Relaxed structures: K2Sb2SSe3

In K2Sb2SSe3, a fraction x of the K atoms was replaced by Cs. Every composition used one cell of 8 atoms with 2 of these sites, and the atoms and the lattice relaxed.

K2Sb2SSe3 (P1), relaxed in GAM (VASP):
8
Lattice="6.5978 -0.0574 -0.0297 -0.4724 6.8057 -0.0504 -2.5196 -2.8893 6.3748" pbc="T T T"
K 6.109 6.651 -0.078
Se 3.281 0.364 0.243
S 3.552 2.929 3.177
K 0.273 3.44 3.207
Sb 3.478 0.591 3.261
Se 0.876 0.055 3.517
Se 3.562 0.353 6.236
Sb 1.004 0.016 6.271

K2Sb2SSe3 (P1), relaxed in LAK (VASP):
8
Lattice="6.5029 0.0603 -0.0241 -0.347 6.5991 -0.07 -2.5282 -2.8675 6.2074" pbc="T T T"
Sb 3.464 2.987 0.047
Se 3.254 0.395 0.222
S 3.583 2.877 2.984
Sb 3.452 0.454 3.128
K 0.332 3.323 3.12
Se 0.866 0.049 3.381
Se 3.503 0.455 6.106
K -2.863 3.695 6.136

K2Sb2SSe3 (P1), relaxed in LDA (CP2K):
8
Lattice="6.1987 0.1039 -0.0392 -0.2833 6.3203 -0.0481 -2.4455 -2.7487 6.0497" pbc="T T T"
Sb 3.282 2.915 0.087
Se 3.095 0.335 0.222
S 3.459 2.836 2.871
Sb 3.308 0.403 3.065
K 0.351 3.174 3.055
Se 0.737 0.028 3.285
Se 3.395 0.536 5.934
K 3.757 -2.628 5.987

CsKSb2SSe3 (P1), relaxed in PBEsol (our DFT code):
8
Lattice="6.8243 -0.0796 -0.0655 -0.5155 6.8216 0.2281 -2.6178 -2.6409 6.0409" pbc="T T T"
Sb 3.572 2.922 0.192
Se 3.487 0.345 0.346
S 3.692 2.914 2.915
Sb 3.5 0.506 3.18
Se 0.967 0.051 3.338
K 0.327 3.411 3.26
Cs -2.551 -2.404 5.88
Se 3.438 0.88 6.09

CsKSb2SSe3 (P1), relaxed in GAM (VASP):
8
Lattice="7.0099 -0.1734 0.0411 -0.6116 7.2202 0.0369 -2.5674 -2.9284 6.3792" pbc="T T T"
Cs 6.32 6.927 0.149
Se 3.431 0.501 0.335
Sb 3.634 0.669 3.177
S 3.666 3.01 3.184
K 0.287 3.591 3.29
Se 1.089 0.05 3.621
Sb 1.295 0.136 6.388
Se 3.817 0.367 6.418

CsKSb2SSe3 (P1), relaxed in LAK (VASP):
8
Lattice="6.9738 -0.0445 -0.0909 -0.4929 6.8492 0.232 -2.7111 -2.6678 6.2144" pbc="T T T"
Se 6.184 3.58 0.136
Sb 3.709 3.011 0.268
Se 3.668 0.374 0.375
S 3.659 2.922 2.952
Sb 3.508 0.474 3.147
Se 0.975 0.045 3.38
K 0.276 3.416 3.362
Cs -2.525 -2.412 5.984

CsKSb2SSe3 (P1), relaxed in LDA (CP2K):
8
Lattice="6.6174 0.028 -0.1514 -0.3961 6.6415 0.2527 -2.6577 -2.5955 6.0214" pbc="T T T"
Se 5.924 3.561 0.016
Sb 3.45 2.927 0.134
Se 3.445 0.342 0.333
S 3.564 2.937 2.852
Sb 3.398 0.525 3.134
Se 0.856 0.053 3.277
K 0.3 3.335 3.255
Cs -2.534 -2.345 5.81

Cs2Sb2SSe3 (P1), relaxed in PBEsol (our DFT code):
8
Lattice="7.0121 -0.2222 0.1517 -0.6671 7.1498 0.1621 -2.4343 -2.7571 6.07" pbc="T T T"
Sb 3.687 2.982 0.305
Se 3.425 0.431 0.427
S 3.913 2.914 3.066
Sb 3.676 0.506 3.275
Cs 0.439 3.56 3.267
Se 1.153 0.045 3.504
Cs 4.489 -2.853 6.197
Se 3.765 0.694 6.153

Cs2Sb2SSe3 (P1), relaxed in r2SCAN (our DFT code):
8
Lattice="7.1505 -0.3045 0.183 -0.7603 7.2617 0.1801 -2.4241 -2.7535 6.1262" pbc="T T T"
Sb 3.738 2.966 0.339
Se 3.503 0.412 0.462
S 3.97 2.887 3.119
Sb 3.73 0.483 3.328
Cs 0.428 3.623 3.311
Se 1.204 0.053 3.567
Se 3.82 0.682 6.235
Cs 4.646 -2.916 6.28

Cs2Sb2SSe3 (P1), relaxed in LAK (VASP):
8
Lattice="6.9772 -0.2078 0.3649 -0.6293 7.3342 -0.0829 -2.2649 -3.0321 6.2954" pbc="T T T"
Se 3.232 0.553 0.425
Cs 6.08 6.917 0.503
Cs 0.641 3.766 3.108
S 4.09 2.916 3.422
Sb 3.854 0.551 3.473
Se 1.243 0.143 3.747
Se 3.999 0.218 6.296
Sb 1.401 0.029 6.462
